Relaxed structures: Pb2ZrRuO6

The crystal structure of Pb2ZrRuO6 at 8 GPa was changed from Fm-3m to P4mm or R3m. The composition was held, and the atoms and the lattice relaxed at 8 GPa within each structure's symmetry.

Pb2ZrRuO6 (Fm-3m), at 8 GPa, spin-polarized, relaxed in r2SCAN:
{"group": "Fm-3m", "cell": {"a": 7.99}, "sites": [["O", "24e", 0, 0, 0.2564], ["Pb", "8c", 0.25, 0.25, 0.25], ["Ru", "4b", 0, 0, 0.5], ["Zr", "4a", 0, 0, 0]]}

Pb2ZrRuO6 (Fm-3m), at 8 GPa, spin-polarized, relaxed in PBEsol:
{"group": "Fm-3m", "cell": {"a": 7.948}, "sites": [["O", "24e", 0, 0, 0.2568], ["Pb", "8c", 0.25, 0.25, 0.25], ["Ru", "4b", 0, 0, 0.5], ["Zr", "4a", 0, 0, 0]]}

Pb2ZrRuO6 (P4mm), at 8 GPa, relaxed in r2SCAN:
{"group": "P4mm", "cell": {"a": 5.688, "c": 3.968}, "sites": [["O", "1a", 0, 0, 0.0986], ["O", "1b", 0.5, 0.5, 0.0811], ["O", "4d", 0.2442, 0.2442, 0.6096], ["Pb", "2c", 0, 0.5, 0.0258], ["Ru", "1a", 0, 0, 0.5967], ["Zr", "1b", 0.5, 0.5, 0.5727]]}

Pb2ZrRuO6 (P4mm), at 8 GPa, relaxed in PBEsol:
{"group": "P4mm", "cell": {"a": 5.644, "c": 3.956}, "sites": [["O", "1a", 0, 0, 0.0959], ["O", "1b", 0.5, 0.5, 0.0813], ["O", "4d", 0.2436, 0.2436, 0.6033], ["Pb", "2c", 0, 0.5, 0.0395], ["Ru", "1a", 0, 0, 0.5946], ["Zr", "1b", 0.5, 0.5, 0.5753]]}

Pb2ZrRuO6 (R3m), at 8 GPa, spin-polarized, relaxed in r2SCAN (doubtful):
{"group": "R3m", "cell": {"a": 5.648, "c": 13.903}, "sites": [["O", "9b", 0.0027, 0.5013, 0.2503], ["O", "9b", 0.1732, 0.3464, 0.0886], ["Pb", "3a", 0, 0, 0.2678], ["Pb", "3a", 0, 0, 0.77], ["Ru", "3a", 0, 0, 0.5056], ["Zr", "3a", 0, 0, 0.0076]]}

Pb2ZrRuO6 (R3m), at 8 GPa, spin-polarized, relaxed in PBEsol:
{"group": "R3m", "cell": {"a": 5.619, "c": 13.788}, "sites": [["O", "9b", 0.0114, 0.5057, 0.2429], ["O", "9b", 0.1698, 0.3395, 0.081], ["Pb", "3a", 0, 0, 0.2364], ["Pb", "3a", 0, 0, 0.7374], ["Ru", "3a", 0, 0, 0.4939], ["Zr", "3a", 0, 0, 0.993]]}
